Relaxed structures: C5H5Br5

Hydrostatic pressure was applied to C5H5Br5. The atoms and the lattice relaxed at each pressure.

C5H5Br5 (P21/c), relaxed in r2SCAN+D3(BJ):
{"group": "P2_1/c", "cell": {"a": 10.629, "b": 8.4, "c": 11.176, "beta": 100.95}, "sites": [["Br", "4e", 0.0249, 0.001, 0.7406], ["Br", "4e", 0.1742, 0.7302, 0.5149], ["Br", "4e", 0.1998, 0.1673, 0.0693], ["Br", "4e", 0.3294, 0.0374, 0.384], ["Br", "4e", 0.4444, 0.5686, 0.3492], ["C", "4e", 0.1991, 0.0442, 0.716], ["C", "4e", 0.1997, 0.1023, 0.5857], ["C", "4e", 0.2821, 0.6078, 0.2322], ["C", "4e", 0.3154, 0.6419, 0.1081], ["C", "4e", 0.3187, 0.0244, 0.5553], ["H", "4e", 0.1146, 0.0638, 0.5223], ["H", "4e", 0.2351, 0.1336, 0.784], ["H", "4e", 0.2397, 0.7073, 0.2719], ["H", "4e", 0.4016, 0.7116, 0.1097], ["H", "4e", 0.4056, 0.0831, 0.6024]]}

C5H5Br5 (P21/c), relaxed in rVV10:
{"group": "P2_1/c", "cell": {"a": 10.536, "b": 8.351, "c": 11.123, "beta": 101.04}, "sites": [["Br", "4e", 0.0203, 0.0009, 0.7419], ["Br", "4e", 0.17, 0.7273, 0.5116], ["Br", "4e", 0.2006, 0.1595, 0.0686], ["Br", "4e", 0.328, 0.0389, 0.3783], ["Br", "4e", 0.4492, 0.5711, 0.3526], ["C", "4e", 0.199, 0.0455, 0.7171], ["C", "4e", 0.1995, 0.1051, 0.5856], ["C", "4e", 0.2822, 0.6089, 0.2325], ["C", "4e", 0.3158, 0.6429, 0.1073], ["C", "4e", 0.3192, 0.0251, 0.5537], ["H", "4e", 0.1123, 0.0683, 0.5215], ["H", "4e", 0.235, 0.1352, 0.7869], ["H", "4e", 0.2395, 0.7095, 0.2732], ["H", "4e", 0.4025, 0.715, 0.1082], ["H", "4e", 0.4085, 0.0843, 0.5997]]}

C5H5Br5 (P21/c), at 2 GPa, relaxed in r2SCAN+D3(BJ):
{"group": "P2_1/c", "cell": {"a": 10.184, "b": 8.091, "c": 10.782, "beta": 100.67}, "sites": [["Br", "4e", 0.0142, 0.5001, 0.2426], ["Br", "4e", 0.1649, 0.7274, 0.5088], ["Br", "4e", 0.1975, 0.158, 0.0625], ["Br", "4e", 0.333, 0.0404, 0.3752], ["Br", "4e", 0.4489, 0.5756, 0.3548], ["C", "4e", 0.1956, 0.0449, 0.7174], ["C", "4e", 0.1969, 0.1046, 0.5827], ["C", "4e", 0.281, 0.6135, 0.2335], ["C", "4e", 0.3159, 0.6483, 0.1052], ["C", "4e", 0.3212, 0.0243, 0.552], ["H", "4e", 0.1087, 0.064, 0.5171], ["H", "4e", 0.2331, 0.1373, 0.7881], ["H", "4e", 0.2355, 0.7167, 0.2737], ["H", "4e", 0.404, 0.7237, 0.1056], ["H", "4e", 0.4112, 0.0852, 0.6016]]}

C5H5Br5 (P21/c), at 2 GPa, relaxed in rVV10:
{"group": "P2_1/c", "cell": {"a": 10.166, "b": 8.1, "c": 10.797, "beta": 100.66}, "sites": [["Br", "4e", 0.0122, 0.0006, 0.7439], ["Br", "4e", 0.162, 0.726, 0.5062], ["Br", "4e", 0.1985, 0.1528, 0.0618], ["Br", "4e", 0.3315, 0.0416, 0.3704], ["Br", "4e", 0.4528, 0.5781, 0.3568], ["C", "4e", 0.1968, 0.0458, 0.7179], ["C", "4e", 0.1976, 0.1063, 0.5828], ["C", "4e", 0.2815, 0.6141, 0.233], ["C", "4e", 0.3167, 0.6484, 0.1042], ["C", "4e", 0.3219, 0.0247, 0.5504], ["H", "4e", 0.1079, 0.0672, 0.517], ["H", "4e", 0.2346, 0.1379, 0.7896], ["H", "4e", 0.2361, 0.7179, 0.2736], ["H", "4e", 0.4047, 0.7256, 0.1037], ["H", "4e", 0.4137, 0.0858, 0.5984]]}

C5H5Br5 (P21/c), at 4 GPa, relaxed in r2SCAN+D3(BJ):
{"group": "P2_1/c", "cell": {"a": 9.952, "b": 7.91, "c": 10.567, "beta": 100.51}, "sites": [["Br", "4e", 0.0088, 0.5023, 0.243], ["Br", "4e", 0.1597, 0.7268, 0.5048], ["Br", "4e", 0.197, 0.1531, 0.0588], ["Br", "4e", 0.335, 0.0433, 0.3705], ["Br", "4e", 0.4512, 0.5808, 0.3577], ["C", "4e", 0.1939, 0.0443, 0.7181], ["C", "4e", 0.1958, 0.1054, 0.5813], ["C", "4e", 0.2805, 0.6179, 0.2339], ["C", "4e", 0.3166, 0.6525, 0.1033], ["C", "4e", 0.323, 0.0241, 0.5503], ["H", "4e", 0.106, 0.0638, 0.5142], ["H", "4e", 0.2322, 0.1382, 0.7906], ["H", "4e", 0.2333, 0.7237, 0.2738], ["H", "4e", 0.4053, 0.7317, 0.1027], ["H", "4e", 0.4146, 0.0864, 0.6014]]}

C5H5Br5 (P21/c), at 4 GPa, relaxed in rVV10:
{"group": "P2_1/c", "cell": {"a": 9.953, "b": 7.943, "c": 10.609, "beta": 100.54}, "sites": [["Br", "4e", 0.0075, 0.5019, 0.2437], ["Br", "4e", 0.1582, 0.7257, 0.5024], ["Br", "4e", 0.1972, 0.1492, 0.0578], ["Br", "4e", 0.3332, 0.0448, 0.3658], ["Br", "4e", 0.4553, 0.5819, 0.3589], ["C", "4e", 0.1955, 0.0449, 0.718], ["C", "4e", 0.1966, 0.1066, 0.581], ["C", "4e", 0.2818, 0.618, 0.2327], ["C", "4e", 0.318, 0.6518, 0.102], ["C", "4e", 0.3238, 0.0248, 0.5484], ["H", "4e", 0.1056, 0.0662, 0.514], ["H", "4e", 0.2339, 0.1384, 0.7912], ["H", "4e", 0.235, 0.7243, 0.2731], ["H", "4e", 0.4069, 0.7319, 0.1006], ["H", "4e", 0.4168, 0.0876, 0.5978]]}

C5H5Br5 (P21/c), at 8 GPa, relaxed in r2SCAN+D3(BJ):
{"group": "P2_1/c", "cell": {"a": 9.656, "b": 7.676, "c": 10.294, "beta": 100.2}, "sites": [["Br", "4e", 0.0017, 0.5056, 0.2436], ["Br", "4e", 0.1531, 0.7272, 0.5005], ["Br", "4e", 0.1968, 0.1468, 0.0535], ["Br", "4e", 0.3377, 0.0477, 0.3644], ["Br", "4e", 0.4533, 0.586, 0.3613], ["C", "4e", 0.1915, 0.0439, 0.7188], ["C", "4e", 0.1945, 0.1067, 0.5792], ["C", "4e", 0.2798, 0.6232, 0.2343], ["C", "4e", 0.3177, 0.6575, 0.1009], ["C", "4e", 0.3257, 0.0241, 0.5482], ["H", "4e", 0.1028, 0.0638, 0.5103], ["H", "4e", 0.2304, 0.7325, 0.2739], ["H", "4e", 0.2304, 0.14, 0.7934], ["H", "4e", 0.4071, 0.7421, 0.0991], ["H", "4e", 0.4189, 0.089, 0.6011]]}

C5H5Br5 (P21/c), at 8 GPa, relaxed in rVV10:
{"group": "P2_1/c", "cell": {"a": 9.678, "b": 7.716, "c": 10.349, "beta": 100.21}, "sites": [["Br", "4e", 0.0008, 0.5058, 0.2435], ["Br", "4e", 0.1522, 0.7263, 0.4981], ["Br", "4e", 0.1969, 0.144, 0.0524], ["Br", "4e", 0.3361, 0.0484, 0.36], ["Br", "4e", 0.4568, 0.5869, 0.3624], ["C", "4e", 0.1932, 0.0439, 0.7183], ["C", "4e", 0.1956, 0.1072, 0.5788], ["C", "4e", 0.2812, 0.6234, 0.233], ["C", "4e", 0.3194, 0.657, 0.0997], ["C", "4e", 0.3266, 0.0245, 0.5463], ["H", "4e", 0.103, 0.0653, 0.51], ["H", "4e", 0.232, 0.1397, 0.7936], ["H", "4e", 0.2322, 0.7332, 0.2728], ["H", "4e", 0.4088, 0.7423, 0.0972], ["H", "4e", 0.421, 0.0898, 0.5974]]}
